Relaxed structures: In2Ga5Sb7

In In2Ga5Sb7, every Sb atom was replaced by N, P or As. Each began in the structure of In2Ga5Sb7, and the atoms and the lattice relaxed within its symmetry.

In2Ga5Sb7 (I-4m2), relaxed in PBEsol:
{"group": "I-4m2", "cell": {"a": 4.418, "c": 43.398}, "sites": [["Ga", "2a", 0, 0, 0], ["Ga", "4e", 0, 0, 0.1469], ["Ga", "4e", 0, 0, 0.2844], ["In", "4e", 0, 0, 0.4265], ["Sb", "2d", 0, 0.5, 0.75], ["Sb", "4f", 0, 0.5, 0.0342], ["Sb", "4f", 0, 0.5, 0.1813], ["Sb", "4f", 0, 0.5, 0.6128]]}

In2Ga5N7 (I-4m2), relaxed in r2SCAN:
{"group": "I-4m2", "cell": {"a": 3.269, "c": 32.698}, "sites": [["Ga", "2a", 0, 0, 0], ["Ga", "4e", 0, 0, 0.15], ["Ga", "4e", 0, 0, 0.2833], ["In", "4e", 0, 0, 0.425], ["N", "2d", 0, 0.5, 0.75], ["N", "4f", 0, 0.5, 0.0331], ["N", "4f", 0, 0.5, 0.1834], ["N", "4f", 0, 0.5, 0.617]]}

In2Ga5P7 (I-4m2), relaxed in PBEsol:
{"group": "I-4m2", "cell": {"a": 3.928, "c": 39.088}, "sites": [["Ga", "2a", 0, 0, 0], ["Ga", "4e", 0, 0, 0.1477], ["Ga", "4e", 0, 0, 0.2841], ["In", "4e", 0, 0, 0.4261], ["P", "2d", 0, 0.5, 0.75], ["P", "4f", 0, 0.5, 0.0338], ["P", "4f", 0, 0.5, 0.1818], ["P", "4f", 0, 0.5, 0.6139]]}

In2Ga5As7 (I-4m2), relaxed in PBEsol:
{"group": "I-4m2", "cell": {"a": 4.086, "c": 40.532}, "sites": [["As", "2d", 0, 0.5, 0.75], ["As", "4f", 0, 0.5, 0.0339], ["As", "4f", 0, 0.5, 0.1816], ["As", "4f", 0, 0.5, 0.6135], ["Ga", "2a", 0, 0, 0], ["Ga", "4e", 0, 0, 0.1474], ["Ga", "4e", 0, 0, 0.2842], ["In", "4e", 0, 0, 0.4263]]}
